Relaxed structures: W2S3Se

Sheets with different numbers of (001) layers were taken from layered W2S3Se, stacked as in the bulk. Indices refer to the conventional cell of the ordered crystal (Pm). On the hexagonal axes of the simpler crystal in which S and Se aren't told apart, (001) is of the type {0001}. Each sheet stands free in vacuum, and its atoms and in-plane lattice relaxed.

W2S3Se (Pm), relaxed in rev-vdW-DF2 (Quantum ESPRESSO):
{"group": "Pm", "cell": {"a": 5.547, "b": 3.206, "c": 6.565, "beta": 106.26}, "sites": [["S", "1a", 0.583, 0, 0.7478], ["S", "1b", 0.0818, 0.5, 0.7439], ["S", "1b", 0.2466, 0.5, 0.2416], ["Se", "1a", 0.7555, 0, 0.2678], ["W", "1a", 0.0002, 0, 0.9933], ["W", "1b", 0.4955, 0.5, 0.9934]]}

A sheet of W2S3Se (Pm), 1 layer, relaxed in rev-vdW-DF2 (Quantum ESPRESSO):
6
Lattice="3.2014 0 0 0 5.5387 0 0 0 16.3057" pbc="T T F"
Se 0 3.693 6.499
S 1.601 0.923 6.67
W 0 0.013 8.233
W 1.601 2.756 8.232
S 1.601 0.921 9.809
S 0 3.694 9.779

A sheet of W2S3Se (Pm), 2 layers, relaxed in rev-vdW-DF2 (Quantum ESPRESSO):
12
Lattice="3.2031 0 0 0 5.5418 0 0 0 22.6089" pbc="T T F"
Se 0 3.695 6.471
S 1.602 0.921 6.644
W 0 0.011 8.206
W 1.602 2.757 8.203
S 1.602 0.923 9.78
S 0 3.692 9.754
Se 0 5.53 12.833
S 1.602 2.759 12.997
W 0 1.85 14.562
W 1.602 4.592 14.563
S 1.602 2.756 16.139
S 0 5.532 16.11
